Relaxed structures: In2BPAs2

In In2BPAs2, every P atom was replaced by N or Sb. Each began in the structure of In2BPAs2, and the atoms and the lattice relaxed within its symmetry.

In2BPAs2 (Imm2), relaxed in PBEsol (VASP):
{"group": "Imm2", "cell": {"a": 3.815, "b": 3.889, "c": 17.587}, "sites": [["As", "2a", 0, 0, 0.0259], ["As", "2a", 0, 0, 0.332], ["B", "2b", 0, 0.5, 0.0871], ["In", "2b", 0, 0.5, 0.4266], ["In", "2b", 0, 0.5, 0.7347], ["P", "2a", 0, 0, 0.6437]]}

In2BNAs2 (Imm2), unstable to distortion according to a learned potential, relaxed in PBEsol (VASP):
{"group": "Imm2", "cell": {"a": 2.708, "b": 3.709, "c": 22.45}, "sites": [["As", "2b", 0, 0.5, 0.0427], ["As", "2b", 0, 0.5, 0.345], ["B", "2a", 0, 0, 0.1017], ["In", "2a", 0, 0, 0.4304], ["In", "2a", 0, 0, 0.6991], ["N", "2b", 0, 0.5, 0.631]]}

In2BSbAs2 (Imm2), relaxed in r2SCAN (VASP):
{"group": "Imm2", "cell": {"a": 4.038, "b": 4.071, "c": 18.217}, "sites": [["As", "2a", 0, 0, 0.6635], ["As", "2a", 0, 0, 0.9831], ["B", "2b", 0, 0.5, 0.4227], ["In", "2b", 0, 0.5, 0.0733], ["In", "2b", 0, 0.5, 0.7516], ["Sb", "2a", 0, 0, 0.3558]]}

In2BSbAs2 (Imm2), relaxed in PBEsol (VASP):
{"group": "Imm2", "cell": {"a": 3.99, "b": 4.06, "c": 18.189}, "sites": [["As", "2b", 0, 0.5, 0.6637], ["As", "2b", 0, 0.5, 0.982], ["B", "2a", 0, 0, 0.4233], ["In", "2a", 0, 0, 0.0723], ["In", "2a", 0, 0, 0.7514], ["Sb", "2b", 0, 0.5, 0.3572]]}
